Zr6PtAl2 (P-62m)

This crystal was built from Hf6PtAl2 (P-62m) by replacing Hf by Zr.

The geometry is from r2SCAN (VASP, 450 eV cutoff) under symmetry constraints. Single-point runs followed with TASK (VASP). Values from PBEsol (VASP) and the machine-learned potential MACE-MPA-0 follow a separate relaxation.

Computing times, on virtual CPUs of a shared Intel Xeon server
Method | k-points | One run
r2SCAN (VASP) | 5×5×9 | not given
r2SCAN (GPAW) | 5×5×9 | 11 min on 8 CPUs
PBEsol (VASP) | 5×5×9 | not given
LAK (VASP) | 5×5×9 | not given
TASK (VASP) | 5×5×9 | not given
MACE-MPA-0 | n/a | under 1 s on 1 CPU
One run is the wall time to compute the 9-atom cell from scratch, at fixed geometry with those k-points, plus any analysis of its bands, orbitals and charges, which differs between methods.

A machine-learned potential finds that this structure, once disturbed, distorts and gains at least 8 meV per atom. TASK is a meta-GGA for band gaps, whose exchange depends strongly on the kinetic energy density, with LDA correlation. The density of states is a broadened average over interpolated bands, and can be 20% or more from the value at the Fermi level itself.

Method | Formation energy (eV/atom) | Volume per atom (Å³) | Bulk modulus (GPa) | Density of states at E_F (states/eV per atom)
r2SCAN | −0.554 | 20.99 | n/a | 1.00
PBEsol | −0.500 | 20.38 | n/a | 1.07
MACE-MPA-0 | −0.493 | 20.75 | 115 | n/a
TASK | n/a | n/a | n/a | 0.89

It has no band gap in r2SCAN, and the states at the Fermi level are mainly Zr d.

At 0 K, MACE-MPA-0 finds it unstable, with imaginary vibration in a supercell of 36 atoms (down to 61i cm⁻¹).

The crystal is hexagonal (P-62m). Its primitive cell in JSON:
{"lattice_angstrom": [[6.9334, 4.003, 0.0], [-6.9334, 4.003, 0.0], [0.0, 0.0, 3.4029]], "species": ["Al", "Al", "Zr", "Zr", "Zr", "Zr", "Zr", "Zr", "Pt"], "fractional": [[0.6667, 0.3333, 0.5], [0.3333, 0.6667, 0.5], [0.0, 0.5981, 0.0], [0.5981, 0.0, 0.0], [0.4019, 0.4019, 0.0], [0.0, 0.2646, 0.5], [0.2646, 0.0, 0.5], [0.7353, 0.7353, 0.5], [0.0, 0.0, 0.0]]}